Computed properties of Hg4S2SeTe (I-4)

This crystal was derived from Zn4S2SeTe (I-4; itself made from ZnS by substitution) by replacing Zn by Hg.

r2SCAN: meta-GGA DFT (our DFT code), gave the structure
PBEsol: plane-wave DFT (our DFT code), relaxed for itself

Computing times, on virtual CPUs of a shared AMD EPYC server
Method | k-points | One run
r2SCAN (our DFT code) | 6×6×6 | 1.7 min on 1 CPU
PBEsol (our DFT code) | 6×6×6 | 62 s on 1 CPU
v2-sregTM (VASP) | 6×6×6 | not given
HSE06 (our DFT code) | 4×4×4 | 1.7 min on 2 CPUs
One run is the wall time to compute the 8-atom cell from scratch, at fixed geometry with those k-points, plus any analysis of its bands, orbitals and charges, which differs between methods.

The formation energy's elemental references include the S8 molecule. For the thermal conductivity, force constants were fitted to randomly displaced supercells, with k-meshes of their own, for the phonons' Boltzmann equation with three-phonon, four-phonon and isotope scattering. The crystal is perfect, ordered and at its 0 K volume, and conduction and scattering by electrons are left out. With PBEsol, half of about 90 measured crystals came within a fifth and nine in ten within a factor of 1.7, not counting the softest and most anharmonic, for which no value is given. Heat that tunnels between modes is added, by Wigner's formula. Where a gap was too narrow for Born charges, long-range dipole forces are left out, which in tests changed a value by up to about 10%. Where vibrations are sensitive to thermal motion, as here, PBEsol has typically come out a sixth too low. A random alloy can conduct several times less than an ordered one, and tens of times less if its masses differ widely.

Property | Method and value
Formation energy (eV/atom) | r2SCAN gives −0.216, PBEsol gives −0.178
Volume per atom (Å³) | r2SCAN gives 29.08, PBEsol gives 28.30
Mean lattice thermal conductivity at 300 K (W/(m K)) | PBEsol gives 0.70
Bulk modulus (GPa) | PBEsol gives 53

It has no band gap in r2SCAN.

At 0 K, r2SCAN finds no imaginary vibration at the zone centre.

The crystal is tetragonal (I-4). Its primitive cell in fractional coordinates:
a, b, c = 7.522, 7.522, 7.522 Å; α, β, γ = 131.67°, 131.67°, 70.75°
S 0.25 0.75 0.5
S 0 0 0
Hg 0.6198 0.6528 0.5148
Hg 0.138 0.1049 0.4852
Hg 0.3472 0.862 0.9669
Hg 0.8951 0.3802 0.0331
Se 0.5 0.5 0
Te 0.75 0.25 0.5